Relaxed structures: In4GaP2As3

Biaxial strain was applied to In4GaP2As3 in the (11-20) plane. Positive strain is tensile. Indices refer to the conventional cell of the ordered crystal (R3m). The atoms and the rest of the lattice relaxed, so that the only stress is the imposed one.

In4GaP2As3 (R3m), -0.5% biaxial strain in the (11-20) plane, relaxed in PBEsol (Quantum ESPRESSO):
{"group": "Cm", "cell": {"a": 7.208, "b": 4.204, "c": 17.206, "beta": 98.03}, "sites": [["As", "2a", 0.2048, 0, 0.6131], ["As", "2a", 0.3022, 0.5, 0.4049], ["As", "2a", 0.3998, 0, 0.1962], ["Ga", "2a", 0.2521, 0, 0.7567], ["In", "2a", 0.0465, 0, 0.1408], ["In", "2a", 0.1474, 0.5, 0.9438], ["In", "2a", 0.3519, 0.5, 0.5583], ["In", "2a", 0.449, 0, 0.3495], ["P", "2a", 0.0983, 0.5, 0.7944], ["P", "2a", 0.4981, 0.5, 0.9923]]}

In4GaP2As3 (R3m), +0.5% biaxial strain in the (11-20) plane, relaxed in PBEsol (Quantum ESPRESSO):
{"group": "Cm", "cell": {"a": 7.28, "b": 4.169, "c": 17.379, "beta": 98.03}, "sites": [["As", "2a", 0.2042, 0, 0.6133], ["As", "2a", 0.3012, 0.5, 0.4052], ["As", "2a", 0.398, 0, 0.1965], ["Ga", "2a", 0.252, 0, 0.7563], ["In", "2a", 0.0473, 0, 0.1405], ["In", "2a", 0.1482, 0.5, 0.9435], ["In", "2a", 0.3536, 0.5, 0.5581], ["In", "2a", 0.4505, 0, 0.3493], ["P", "2a", 0.098, 0.5, 0.7947], ["P", "2a", 0.497, 0.5, 0.9927]]}

In4GaP2As3 (R3m), +1% biaxial strain in the (11-20) plane, relaxed in PBEsol (Quantum ESPRESSO):
{"group": "Cm", "cell": {"a": 7.317, "b": 4.155, "c": 17.465, "beta": 98.03}, "sites": [["As", "2a", 0.204, 0, 0.6135], ["As", "2a", 0.3008, 0.5, 0.4052], ["As", "2a", 0.3974, 0, 0.1966], ["Ga", "2a", 0.2519, 0, 0.7562], ["In", "2a", 0.0476, 0, 0.1403], ["In", "2a", 0.1486, 0.5, 0.9434], ["In", "2a", 0.3543, 0.5, 0.5579], ["In", "2a", 0.451, 0, 0.3491], ["P", "2a", 0.0978, 0.5, 0.7949], ["P", "2a", 0.4966, 0.5, 0.9928]]}

In4GaP2As3 (R3m), +1% biaxial strain in the (11-20) plane, other dimensions held, relaxed in PBEsol (Quantum ESPRESSO):
{"group": "Cm", "cell": {"a": 7.317, "b": 4.182, "c": 17.465, "beta": 98.03}, "sites": [["As", "2a", 0.2041, 0, 0.6133], ["As", "2a", 0.3011, 0.5, 0.4051], ["As", "2a", 0.3979, 0, 0.1965], ["Ga", "2a", 0.252, 0, 0.7562], ["In", "2a", 0.0474, 0, 0.1405], ["In", "2a", 0.1483, 0.5, 0.9436], ["In", "2a", 0.3537, 0.5, 0.558], ["In", "2a", 0.4506, 0, 0.3492], ["P", "2a", 0.098, 0.5, 0.7949], ["P", "2a", 0.497, 0.5, 0.9927]]}
